Relaxed structures: CoPdZn6

In CoPdZn6, one Pd atom in 4 was replaced by Fe, Pt or Au. All runs used one cell of 32 atoms, in which the atoms and the lattice relaxed.

CoPdZn6 (P4/mmm), relaxed in r2SCAN:
{"group": "P4/mmm", "cell": {"a": 3.736, "c": 7.532}, "sites": [["Co", "1a", 0, 0, 0], ["Pd", "1b", 0, 0, 0.5], ["Zn", "1c", 0.5, 0.5, 0], ["Zn", "1d", 0.5, 0.5, 0.5], ["Zn", "4i", 0, 0.5, 0.2376]]}

CoPdZn6 (P4/mmm), relaxed in PBEsol:
{"group": "P4/mmm", "cell": {"a": 3.722, "c": 7.49}, "sites": [["Co", "1a", 0, 0, 0], ["Pd", "1b", 0, 0, 0.5], ["Zn", "1c", 0.5, 0.5, 0], ["Zn", "1d", 0.5, 0.5, 0.5], ["Zn", "4i", 0, 0.5, 0.2382]]}

CoPdZn6 (P4/mmm), relaxed in r2SCAN+rVV10:
{"group": "P4/mmm", "cell": {"a": 3.721, "c": 7.496}, "sites": [["Co", "1a", 0, 0, 0], ["Pd", "1b", 0, 0, 0.5], ["Zn", "1c", 0.5, 0.5, 0], ["Zn", "1d", 0.5, 0.5, 0.5], ["Zn", "4i", 0, 0.5, 0.2378]]}

Fe substituting for Pd in CoPdZn6 (P4/mmm), 1 in 4, spin-polarized, relaxed in r2SCAN:
{"group": "I4/mmm", "cell": {"a": 7.659, "c": 14.465}, "sites": [["Co", "4d", 0, 0.5, 0.25], ["Co", "4e", 0, 0, 0.2518], ["Fe", "2a", 0, 0, 0], ["Pd", "2b", 0, 0, 0.5], ["Pd", "4c", 0, 0.5, 0], ["Zn", "8f", 0.25, 0.25, 0.25], ["Zn", "8h", 0.2473, 0.2473, 0], ["Zn", "16n", 0, 0.2469, 0.1293], ["Zn", "16n", 0, 0.2512, 0.3696]]}

Fe substituting for Pd in CoPdZn6 (P4/mmm), 1 in 4, spin-polarized, relaxed in PBEsol:
{"group": "I4/mmm", "cell": {"a": 7.417, "c": 14.962}, "sites": [["Co", "4d", 0, 0.5, 0.25], ["Co", "4e", 0, 0, 0.2495], ["Fe", "2a", 0, 0, 0], ["Pd", "2b", 0, 0, 0.5], ["Pd", "4c", 0, 0.5, 0], ["Zn", "8f", 0.25, 0.25, 0.25], ["Zn", "8h", 0.2456, 0.2456, 0], ["Zn", "16n", 0, 0.247, 0.1287], ["Zn", "16n", 0, 0.2502, 0.3693]]}

Fe substituting for Pd in CoPdZn6 (P4/mmm), 1 in 4, spin-polarized, relaxed in r2SCAN+rVV10:
{"group": "I4/mmm", "cell": {"a": 7.616, "c": 14.426}, "sites": [["Co", "4d", 0, 0.5, 0.25], ["Co", "4e", 0, 0, 0.2518], ["Fe", "2a", 0, 0, 0], ["Pd", "2b", 0, 0, 0.5], ["Pd", "4c", 0, 0.5, 0], ["Zn", "8f", 0.25, 0.25, 0.25], ["Zn", "8h", 0.2474, 0.2474, 0], ["Zn", "16n", 0, 0.247, 0.1292], ["Zn", "16n", 0, 0.2513, 0.3697]]}

Pt substituting for Pd in CoPdZn6 (P4/mmm), 1 in 4, spin-polarized, relaxed in r2SCAN:
{"group": "I4/mmm", "cell": {"a": 7.733, "c": 14.318}, "sites": [["Co", "4d", 0, 0.5, 0.25], ["Co", "4e", 0, 0, 0.2506], ["Pd", "2b", 0, 0, 0.5], ["Pd", "4c", 0, 0.5, 0], ["Pt", "2a", 0, 0, 0], ["Zn", "8f", 0.25, 0.25, 0.25], ["Zn", "8h", 0.2496, 0.2496, 0], ["Zn", "16n", 0, 0.25, 0.3696], ["Zn", "16n", 0, 0.2505, 0.1308]]}

Pt substituting for Pd in CoPdZn6 (P4/mmm), 1 in 4, spin-polarized, relaxed in PBEsol (doubtful: it relaxed to a cell whose proportions differ from the given one's by over 8%):
{"group": "I4/mmm", "cell": {"a": 7.452, "c": 14.971}, "sites": [["Co", "4d", 0, 0.5, 0.25], ["Co", "4e", 0, 0, 0.2518], ["Pd", "2b", 0, 0, 0.5], ["Pd", "4c", 0, 0.5, 0], ["Pt", "2a", 0, 0, 0], ["Zn", "8f", 0.25, 0.25, 0.25], ["Zn", "8h", 0.25, 0.25, 0], ["Zn", "16n", 0, 0.2495, 0.1311], ["Zn", "16n", 0, 0.2504, 0.3694]]}

Pt substituting for Pd in CoPdZn6 (P4/mmm), 1 in 4, spin-polarized, relaxed in r2SCAN+rVV10:
{"group": "I4/mmm", "cell": {"a": 7.693, "c": 14.273}, "sites": [["Co", "4d", 0, 0.5, 0.25], ["Co", "4e", 0, 0, 0.2504], ["Pd", "2b", 0, 0, 0.5], ["Pd", "4c", 0, 0.5, 0], ["Pt", "2a", 0, 0, 0], ["Zn", "8f", 0.25, 0.25, 0.25], ["Zn", "8h", 0.2498, 0.2498, 0], ["Zn", "16n", 0, 0.25, 0.3696], ["Zn", "16n", 0, 0.2506, 0.1307]]}

Au substituting for Pd in CoPdZn6 (P4/mmm), 1 in 4, relaxed in r2SCAN:
{"group": "I4/mmm", "cell": {"a": 7.489, "c": 15.143}, "sites": [["Au", "2a", 0, 0, 0], ["Co", "4d", 0, 0.5, 0.25], ["Co", "4e", 0, 0, 0.2516], ["Pd", "2b", 0, 0, 0.5], ["Pd", "4c", 0, 0.5, 0], ["Zn", "8f", 0.25, 0.25, 0.25], ["Zn", "8h", 0.2476, 0.2476, 0.5], ["Zn", "16n", 0, 0.2498, 0.369], ["Zn", "16n", 0, 0.2523, 0.1331]]}

Au substituting for Pd in CoPdZn6 (P4/mmm), 1 in 4, relaxed in PBEsol:
{"group": "I4/mmm", "cell": {"a": 7.458, "c": 15.057}, "sites": [["Au", "2a", 0, 0, 0], ["Co", "4d", 0, 0.5, 0.25], ["Co", "4e", 0, 0, 0.2514], ["Pd", "2b", 0, 0, 0.5], ["Pd", "4c", 0, 0.5, 0], ["Zn", "8f", 0.25, 0.25, 0.25], ["Zn", "8h", 0.2477, 0.2477, 0.5], ["Zn", "16n", 0, 0.2498, 0.3693], ["Zn", "16n", 0, 0.2524, 0.1327]]}

Au substituting for Pd in CoPdZn6 (P4/mmm), 1 in 4, relaxed in r2SCAN+rVV10:
{"group": "I4/mmm", "cell": {"a": 7.458, "c": 15.065}, "sites": [["Au", "2a", 0, 0, 0], ["Co", "4d", 0, 0.5, 0.25], ["Co", "4e", 0, 0, 0.2515], ["Pd", "2b", 0, 0, 0.5], ["Pd", "4c", 0, 0.5, 0], ["Zn", "8f", 0.25, 0.25, 0.25], ["Zn", "8h", 0.2477, 0.2477, 0.5], ["Zn", "16n", 0, 0.2498, 0.3691], ["Zn", "16n", 0, 0.2523, 0.1329]]}
